Relaxed structures: Hf2IrSi2

The outermost plane of Ir on both faces of a (100) film of Hf2IrSi2 was replaced by Co, Ni or Ru. The film has 20 atoms in its cell. They relaxed, at the in-plane lattice that an earlier step gave it.

A (100) film of Hf2IrSi2, about 8 Å thick (on the ordered crystal's own axes), relaxed in PBEsol:
20
Lattice="5.2653 0 0 0 8.0975 0 0 0 18.6406" pbc="T T F"
Si 1.243 4.049 6.349
Si 4.023 4.049 6.349
Ir 0 0 6.592
Hf 2.633 1.658 6.655
Hf 2.633 6.44 6.655
Hf 0 2.38 8.274
Hf 0 5.717 8.274
Si 1.461 0 8.428
Si 3.805 0 8.428
Ir 2.633 4.049 8.387
Si 1.172 4.049 10.213
Si 4.093 4.049 10.213
Ir 0 0 10.254
Hf 2.633 1.669 10.367
Hf 2.633 6.429 10.367
Hf 0 2.391 11.986
Ir 2.633 4.049 12.049
Hf 0 5.706 11.986
Si 1.39 0 12.291
Si 3.875 0 12.291

A (100) film of Hf2IrSi2, about 8 Å thick (on the ordered crystal's own axes), with Co for the outermost Ir, spin-polarized, relaxed in PBEsol:
20
Lattice="5.2653 0 0 0 8.0975 0 0 0 18.9426" pbc="T T F"
Si 1.218 4.049 6.518
Si 4.047 4.049 6.518
Co 0 0 6.867
Hf 2.633 1.719 6.88
Hf 2.633 6.379 6.88
Si 1.448 0 8.537
Si 3.818 0 8.537
Hf 0 2.38 8.452
Ir 2.633 4.049 8.543
Hf 0 5.717 8.452
Ir 0 0 10.4
Si 1.185 4.049 10.405
Si 4.08 4.049 10.405
Hf 2.633 1.669 10.49
Hf 2.633 6.429 10.49
Hf 0 2.33 12.062
Co 2.633 4.049 12.075
Hf 0 5.768 12.062
Si 1.414 0 12.425
Si 3.851 0 12.425

A (100) film of Hf2IrSi2, about 8 Å thick (on the ordered crystal's own axes), with Ni for the outermost Ir, relaxed in PBEsol:
20
Lattice="5.2653 0 0 0 8.0975 0 0 0 18.9426" pbc="T T F"
Si 1.21 4.049 6.584
Si 4.056 4.049 6.584
Ni 0 0 6.796
Hf 2.633 1.756 6.861
Hf 2.633 6.342 6.861
Si 1.449 0 8.474
Si 3.816 0 8.474
Hf 0 2.399 8.514
Hf 0 5.699 8.514
Ir 2.633 4.049 8.6
Ir 0 0 10.343
Hf 2.633 1.65 10.429
Hf 2.633 6.447 10.429
Si 1.184 4.049 10.468
Si 4.082 4.049 10.468
Hf 0 2.293 12.082
Ni 2.633 4.049 12.147
Hf 0 5.804 12.082
Si 1.423 0 12.358
Si 3.842 0 12.358

A (100) film of Hf2IrSi2, about 8 Å thick (on the ordered crystal's own axes), with Ru for the outermost Ir, relaxed in PBEsol:
20
Lattice="5.2653 0 0 0 8.0975 0 0 0 18.9426" pbc="T T F"
Si 1.217 4.049 6.463
Si 4.048 4.049 6.463
Ru 0 0 6.766
Hf 2.633 1.681 6.867
Hf 2.633 6.416 6.867
Hf 0 2.369 8.419
Hf 0 5.728 8.419
Ir 2.633 4.049 8.487
Si 1.442 0 8.594
Si 3.823 0 8.594
Si 1.19 4.049 10.348
Si 4.075 4.049 10.348
Ir 0 0 10.455
Hf 2.633 1.68 10.523
Hf 2.633 6.418 10.523
Hf 0 2.368 12.075
Hf 0 5.73 12.075
Ru 2.633 4.049 12.176
Si 1.416 0 12.48
Si 3.849 0 12.48
